Relaxed structures: Ru2PtAg

Hydrostatic pressure was applied to Ru2PtAg. The atoms and the lattice relaxed at each pressure.

Ru2PtAg (P3m1), relaxed in LDA (SIESTA):
{"group": "P3m1", "cell": {"a": 2.714, "c": 26.858}, "sites": [["Ag", "1a", 0, 0, 0.2933], ["Ag", "1c", "2/3", "1/3", 0.7046], ["Ag", "1c", "2/3", "1/3", 0.8816], ["Pt", "1a", 0, 0, 0.6155], ["Pt", "1a", 0, 0, 0.793], ["Pt", "1c", "2/3", "1/3", 0.2041], ["Ru", "1a", 0, 0, 0.1214], ["Ru", "1a", 0, 0, 0.457], ["Ru", "1a", 0, 0, 0.9698], ["Ru", "1c", "2/3", "1/3", 0.0454], ["Ru", "1c", "2/3", "1/3", 0.3813], ["Ru", "1c", "2/3", "1/3", 0.533]]}

Ru2PtAg (P3m1), at 4 GPa, relaxed in r2SCAN (VASP):
{"group": "P3m1", "cell": {"a": 2.734, "c": 27.094}, "sites": [["Ag", "1a", 0, 0, 0.2934], ["Ag", "1c", "2/3", "1/3", 0.7042], ["Ag", "1c", "2/3", "1/3", 0.882], ["Pt", "1a", 0, 0, 0.6151], ["Pt", "1a", 0, 0, 0.7929], ["Pt", "1c", "2/3", "1/3", 0.204], ["Ru", "1a", 0, 0, 0.1212], ["Ru", "1a", 0, 0, 0.457], ["Ru", "1a", 0, 0, 0.9704], ["Ru", "1c", "2/3", "1/3", 0.0457], ["Ru", "1c", "2/3", "1/3", 0.3816], ["Ru", "1c", "2/3", "1/3", 0.5325]]}

Ru2PtAg (P3m1), at 4 GPa, relaxed in PBEsol (Quantum ESPRESSO):
{"group": "P3m1", "cell": {"a": 2.716, "c": 26.846}, "sites": [["Ag", "1a", 0, 0, 0.2934], ["Ag", "1c", "2/3", "1/3", 0.7044], ["Ag", "1c", "2/3", "1/3", 0.8818], ["Pt", "1a", 0, 0, 0.6155], ["Pt", "1a", 0, 0, 0.793], ["Pt", "1c", "2/3", "1/3", 0.2042], ["Ru", "1a", 0, 0, 0.1214], ["Ru", "1a", 0, 0, 0.4569], ["Ru", "1a", 0, 0, 0.9698], ["Ru", "1c", "2/3", "1/3", 0.0455], ["Ru", "1c", "2/3", "1/3", 0.3812], ["Ru", "1c", "2/3", "1/3", 0.5329]]}

Ru2PtAg (P3m1), at 4 GPa, relaxed in LDA (SIESTA):
{"group": "P3m1", "cell": {"a": 2.702, "c": 26.7}, "sites": [["Ag", "1a", 0, 0, 0.2933], ["Ag", "1c", "2/3", "1/3", 0.7048], ["Ag", "1c", "2/3", "1/3", 0.8814], ["Pt", "1a", 0, 0, 0.6161], ["Pt", "1a", 0, 0, 0.793], ["Pt", "1c", "2/3", "1/3", 0.2043], ["Ru", "1a", 0, 0, 0.1214], ["Ru", "1a", 0, 0, 0.457], ["Ru", "1a", 0, 0, 0.9692], ["Ru", "1c", "2/3", "1/3", 0.0451], ["Ru", "1c", "2/3", "1/3", 0.3811], ["Ru", "1c", "2/3", "1/3", 0.5334]]}

Ru2PtAg (P3m1), at 8 GPa, relaxed in r2SCAN (VASP):
{"group": "P3m1", "cell": {"a": 2.722, "c": 26.924}, "sites": [["Ag", "1a", 0, 0, 0.2934], ["Ag", "1c", "2/3", "1/3", 0.7044], ["Ag", "1c", "2/3", "1/3", 0.8818], ["Pt", "1a", 0, 0, 0.6156], ["Pt", "1a", 0, 0, 0.7929], ["Pt", "1c", "2/3", "1/3", 0.2043], ["Ru", "1a", 0, 0, 0.1213], ["Ru", "1a", 0, 0, 0.4569], ["Ru", "1a", 0, 0, 0.9699], ["Ru", "1c", "2/3", "1/3", 0.0455], ["Ru", "1c", "2/3", "1/3", 0.3813], ["Ru", "1c", "2/3", "1/3", 0.5328]]}

Ru2PtAg (P3m1), at 8 GPa, relaxed in PBEsol (Quantum ESPRESSO):
{"group": "P3m1", "cell": {"a": 2.704, "c": 26.692}, "sites": [["Ag", "1a", 0, 0, 0.2934], ["Ag", "1c", "2/3", "1/3", 0.7046], ["Ag", "1c", "2/3", "1/3", 0.8816], ["Pt", "1a", 0, 0, 0.6159], ["Pt", "1a", 0, 0, 0.793], ["Pt", "1c", "2/3", "1/3", 0.2044], ["Ru", "1a", 0, 0, 0.1214], ["Ru", "1a", 0, 0, 0.4569], ["Ru", "1a", 0, 0, 0.9694], ["Ru", "1c", "2/3", "1/3", 0.0453], ["Ru", "1c", "2/3", "1/3", 0.381], ["Ru", "1c", "2/3", "1/3", 0.5331]]}

Ru2PtAg (P3m1), at 8 GPa, relaxed in LDA (SIESTA):
{"group": "P3m1", "cell": {"a": 2.691, "c": 26.562}, "sites": [["Ag", "1a", 0, 0, 0.2933], ["Ag", "1c", "2/3", "1/3", 0.705], ["Ag", "1c", "2/3", "1/3", 0.8812], ["Pt", "1a", 0, 0, 0.6164], ["Pt", "1a", 0, 0, 0.793], ["Pt", "1c", "2/3", "1/3", 0.2045], ["Ru", "1a", 0, 0, 0.1215], ["Ru", "1a", 0, 0, 0.4571], ["Ru", "1a", 0, 0, 0.9688], ["Ru", "1c", "2/3", "1/3", 0.045], ["Ru", "1c", "2/3", "1/3", 0.3808], ["Ru", "1c", "2/3", "1/3", 0.5336]]}

Ru2PtAg (P3m1), at 12 GPa, relaxed in r2SCAN (VASP):
{"group": "P3m1", "cell": {"a": 2.71, "c": 26.773}, "sites": [["Ag", "1a", 0, 0, 0.2933], ["Ag", "1c", "2/3", "1/3", 0.7046], ["Ag", "1c", "2/3", "1/3", 0.8816], ["Pt", "1a", 0, 0, 0.616], ["Pt", "1a", 0, 0, 0.793], ["Pt", "1c", "2/3", "1/3", 0.2045], ["Ru", "1a", 0, 0, 0.1214], ["Ru", "1a", 0, 0, 0.4569], ["Ru", "1a", 0, 0, 0.9694], ["Ru", "1c", "2/3", "1/3", 0.0453], ["Ru", "1c", "2/3", "1/3", 0.381], ["Ru", "1c", "2/3", "1/3", 0.533]]}

Ru2PtAg (P3m1), at 12 GPa, relaxed in PBEsol (Quantum ESPRESSO):
{"group": "P3m1", "cell": {"a": 2.693, "c": 26.551}, "sites": [["Ag", "1a", 0, 0, 0.2934], ["Ag", "1c", "2/3", "1/3", 0.7048], ["Ag", "1c", "2/3", "1/3", 0.8814], ["Pt", "1a", 0, 0, 0.6163], ["Pt", "1a", 0, 0, 0.793], ["Pt", "1c", "2/3", "1/3", 0.2046], ["Ru", "1a", 0, 0, 0.1215], ["Ru", "1a", 0, 0, 0.4569], ["Ru", "1a", 0, 0, 0.9689], ["Ru", "1c", "2/3", "1/3", 0.0451], ["Ru", "1c", "2/3", "1/3", 0.3808], ["Ru", "1c", "2/3", "1/3", 0.5334]]}

Ru2PtAg (P3m1), at 12 GPa, relaxed in LDA (SIESTA):
{"group": "P3m1", "cell": {"a": 2.681, "c": 26.429}, "sites": [["Ag", "1a", 0, 0, 0.2933], ["Ag", "1c", "2/3", "1/3", 0.7051], ["Ag", "1c", "2/3", "1/3", 0.8811], ["Pt", "1a", 0, 0, 0.6167], ["Pt", "1a", 0, 0, 0.793], ["Pt", "1c", "2/3", "1/3", 0.2047], ["Ru", "1a", 0, 0, 0.1215], ["Ru", "1a", 0, 0, 0.457], ["Ru", "1a", 0, 0, 0.9684], ["Ru", "1c", "2/3", "1/3", 0.0448], ["Ru", "1c", "2/3", "1/3", 0.3806], ["Ru", "1c", "2/3", "1/3", 0.5338]]}
